Relaxed structures: Mg2Si

In Mg2Si, one Si atom in 16 was replaced by S, Cl or Se. All runs used one cell of 48 atoms, in which the atoms and the lattice relaxed.

S substituting for Si in Mg2Si (Fm-3m), 1 in 16, spin-polarized, relaxed in r2SCAN:
{"group": "Im-3m", "cell": {"a": 12.666}, "sites": [["Mg", "16f", 0.1292, 0.1292, 0.1292], ["Mg", "48k", 0.1244, 0.3751, 0.3751], ["S", "2a", 0, 0, 0], ["Si", "6b", 0, 0, 0.5], ["Si", "24h", 0, 0.2487, 0.2487]]}

S substituting for Si in Mg2Si (Fm-3m), 1 in 16, spin-polarized, relaxed in PBEsol:
{"group": "Im-3m", "cell": {"a": 12.64}, "sites": [["Mg", "16f", 0.1286, 0.1286, 0.1286], ["Mg", "48k", 0.1246, 0.3751, 0.3751], ["S", "2a", 0, 0, 0], ["Si", "6b", 0, 0, 0.5], ["Si", "24h", 0, 0.2487, 0.2487]]}

Cl substituting for Si in Mg2Si (Fm-3m), 1 in 16, relaxed in PBEsol:
48
Lattice="-6.4095 6.3189 6.3187 -6.4092 6.3186 -6.3181 -6.4089 -6.3186 -6.3183" pbc="T T T"
Si -12.802 3.12 -9.515
Mg -8.18 4.617 -8.018
Mg -11.198 -1.564 -7.894
Mg -14.383 1.563 -7.869
Mg -11.198 1.569 -7.894
Mg -17.489 4.723 -7.912
Mg -14.392 4.728 -7.908
Mg -11.25 4.738 -7.898
Si -9.629 -3.139 -6.314
Si -12.778 0.002 -6.314
Si -15.977 3.141 -6.314
Si -9.629 3.144 -6.314
Si -12.818 6.321 -6.314
Mg -7.974 -1.553 -4.754
Mg -14.383 1.563 -4.759
Mg -7.974 1.558 -4.754
Mg -11.198 -1.564 -4.734
Mg -11.198 1.569 -4.734
Mg -17.489 4.723 -4.717
Mg -14.392 4.727 -4.721
Mg -11.25 4.738 -4.731
Mg -17.489 7.919 -4.716
Mg -14.392 7.915 -4.721
Mg -11.251 7.905 -4.731
Mg -8.181 4.618 -4.611
Mg -8.182 8.025 -4.61
Si -9.568 0.003 -3.176
Si -3.22 0.002 -3.173
Si -6.393 3.204 -3.197
Si -12.803 3.12 -3.113
Si -15.977 6.321 -3.134
Si -9.629 6.321 -3.137
Si -12.803 9.522 -3.113
Mg -1.772 1.706 -1.699
Mg -11.08 1.6 -1.594
Mg -7.983 1.596 -1.59
Mg -4.841 1.586 -1.58
Mg -11.198 4.741 -1.563
Mg -14.383 4.766 -1.556
Mg -7.974 4.761 -1.551
Mg -14.383 7.877 -1.556
Mg -11.198 7.901 -1.563
Cl -0.775 0.004 0.005
Si -9.568 3.183 0.004
Si -12.778 6.321 0.004
Mg -11.198 4.741 1.571
Mg -7.974 4.761 1.559
Mg -11.198 7.901 1.571

Se substituting for Si in Mg2Si (Fm-3m), 1 in 16, spin-polarized, relaxed in r2SCAN:
{"group": "Im-3m", "cell": {"a": 12.692}, "sites": [["Mg", "16f", 0.1314, 0.1314, 0.1314], ["Mg", "48k", 0.124, 0.3753, 0.3753], ["Se", "2a", 0, 0, 0], ["Si", "6b", 0, 0, 0.5], ["Si", "24h", 0, 0.2493, 0.2493]]}

Se substituting for Si in Mg2Si (Fm-3m), 1 in 16, spin-polarized, relaxed in PBEsol:
{"group": "Im-3m", "cell": {"a": 12.666}, "sites": [["Mg", "16f", 0.1309, 0.1309, 0.1309], ["Mg", "48k", 0.1241, 0.3752, 0.3752], ["Se", "2a", 0, 0, 0], ["Si", "6b", 0, 0, 0.5], ["Si", "24h", 0, 0.2493, 0.2493]]}
